Computed properties of Ta2ZrMoP4 (Pmm2)

Ta2ZrMoP4 was built from Ta2NbMoP4 (Pmm2; itself made from MoP by substitution) by replacing Nb by Zr.

How was it computed?
The geometry is from r2SCAN (our DFT code, 500 eV cutoff) under symmetry constraints. Single-point runs followed with the hybrid HSE06 (our DFT code). Values from PBEsol (our DFT code) and the machine-learned potential MACE-MPA-0 follow a separate relaxation.

Computing times, on virtual CPUs of a shared Intel Xeon server
Method | k-points | One run
r2SCAN (our DFT code) | 11×5×6 | 1.9 min on 1 CPU
PBEsol (our DFT code) | 11×5×6 | 2 min on 1 CPU
rMS-RPBEl (VASP) | 11×5×6 | not given
SCAN (GPAW) | 11×5×6 | not given
HSE06 (our DFT code) | 9×4×5 | 3.8 min on 2 CPUs
MACE-MPA-0 | n/a | under 1 s on 1 CPU
One run is the wall time to compute the 8-atom cell from scratch, at fixed geometry with those k-points, plus any analysis of its bands, orbitals and charges, which differs between methods.

The formation energy's elemental references include orthorhombic P. HSE06 tends to make a metal's bands too wide and its moments too large, so a GGA is often nearer to measurement. The density of states is a broadened average over interpolated bands, and can be 20% or more from the value at the Fermi level itself.

What does the calculation predict?
Formation energy (eV/atom): r2SCAN gives −0.999, PBEsol gives −1.011, MACE-MPA-0 gives −0.863
Volume per atom (Å³): r2SCAN gives 16.13, PBEsol gives 15.73, MACE-MPA-0 gives 15.58
Bulk modulus (GPa): PBEsol gives 198, MACE-MPA-0 gives 178
Density of states at E_F (states/eV per atom): r2SCAN gives 0.23, HSE06 gives 0.16, PBEsol gives 0.25
Shear modulus (GPa): PBEsol gives 118, MACE-MPA-0 gives 103
Debye temperature from elasticity (K): PBEsol gives 481, MACE-MPA-0 gives 449

It has no band gap in r2SCAN, and the states at the Fermi level are mainly Ta d and Mo d. It has none in HSE06 either.

What is known of its stability?
At 0 K, r2SCAN finds no imaginary vibration in a supercell of 128 atoms.

Where are the atoms?
data_Ta2ZrMoP4
_symmetry_space_group_name_H-M 'Pmm2'
_symmetry_Int_Tables_number 25
_cell_length_a 3.307
_cell_length_b 6.688
_cell_length_c 5.833
_cell_angle_alpha 90
_cell_angle_beta 90
_cell_angle_gamma 90
loop_
_atom_site_label
_atom_site_fract_x
_atom_site_fract_y
_atom_site_fract_z
P1 0.5 0 0.8503
P2 0.5 0.2608 0.3305
P3 0.5 0.5 0.8216
Zr1 0 0 0.5034
Mo1 0 0.5 0.4943
Ta1 0 0.2576 0.0014